Relaxed structures: NbCoGe

A uniaxial stress strained NbCoGe along [001]. Positive strain is tensile. The atoms and the rest of the lattice relaxed, so that the only stress is the imposed one.

NbCoGe (Pnma), +0.75% uniaxial strain along [001], relaxed in r2SCAN (VASP):
{"group": "Pnma", "cell": {"a": 6.304, "b": 3.715, "c": 7.151}, "sites": [["Co", "4c", 0.1393, 0.25, 0.4367], ["Ge", "4c", 0.2302, 0.75, 0.6178], ["Nb", "4c", 0.0214, 0.25, 0.8165]]}

NbCoGe (Pnma), +0.75% uniaxial strain along [001], relaxed in PBEsol (VASP):
{"group": "Pnma", "cell": {"a": 6.26, "b": 3.702, "c": 7.128}, "sites": [["Co", "4c", 0.1401, 0.25, 0.4373], ["Ge", "4c", 0.2312, 0.75, 0.6184], ["Nb", "4c", 0.0225, 0.25, 0.8162]]}

NbCoGe (Pnma), +1.5% uniaxial strain along [001], relaxed in r2SCAN (VASP):
{"group": "Pnma", "cell": {"a": 6.295, "b": 3.702, "c": 7.204}, "sites": [["Co", "4c", 0.14, 0.25, 0.4363], ["Ge", "4c", 0.2298, 0.75, 0.6181], ["Nb", "4c", 0.0225, 0.25, 0.8175]]}

NbCoGe (Pnma), +1.5% uniaxial strain along [001], relaxed in PBEsol (VASP):
{"group": "Pnma", "cell": {"a": 6.251, "b": 3.689, "c": 7.181}, "sites": [["Co", "4c", 0.1408, 0.25, 0.4367], ["Ge", "4c", 0.2309, 0.75, 0.6186], ["Nb", "4c", 0.0236, 0.25, 0.8171]]}

NbCoGe (Pnma), +2.25% uniaxial strain along [001], relaxed in r2SCAN (VASP):
{"group": "Pnma", "cell": {"a": 6.287, "b": 3.69, "c": 7.258}, "sites": [["Co", "4c", 0.1407, 0.25, 0.4357], ["Ge", "4c", 0.2293, 0.75, 0.6184], ["Nb", "4c", 0.0235, 0.25, 0.8185]]}

NbCoGe (Pnma), +2.25% uniaxial strain along [001], relaxed in PBEsol (VASP):
{"group": "Pnma", "cell": {"a": 6.243, "b": 3.676, "c": 7.234}, "sites": [["Co", "4c", 0.1416, 0.25, 0.4361], ["Ge", "4c", 0.2305, 0.75, 0.6188], ["Nb", "4c", 0.0247, 0.25, 0.8181]]}

NbCoGe (Pnma), +2.25% uniaxial strain along [001], other dimensions held, relaxed in r2SCAN (VASP):
{"group": "Pnma", "cell": {"a": 6.312, "b": 3.727, "c": 7.258}, "sites": [["Co", "4c", 0.14, 0.25, 0.4363], ["Ge", "4c", 0.2299, 0.75, 0.6179], ["Nb", "4c", 0.0227, 0.25, 0.8172]]}

NbCoGe (Pnma), +2.25% uniaxial strain along [001], other dimensions held, relaxed in PBEsol (VASP):
{"group": "Pnma", "cell": {"a": 6.269, "b": 3.714, "c": 7.234}, "sites": [["Co", "4c", 0.1409, 0.25, 0.4368], ["Ge", "4c", 0.231, 0.75, 0.6184], ["Nb", "4c", 0.0238, 0.25, 0.8168]]}
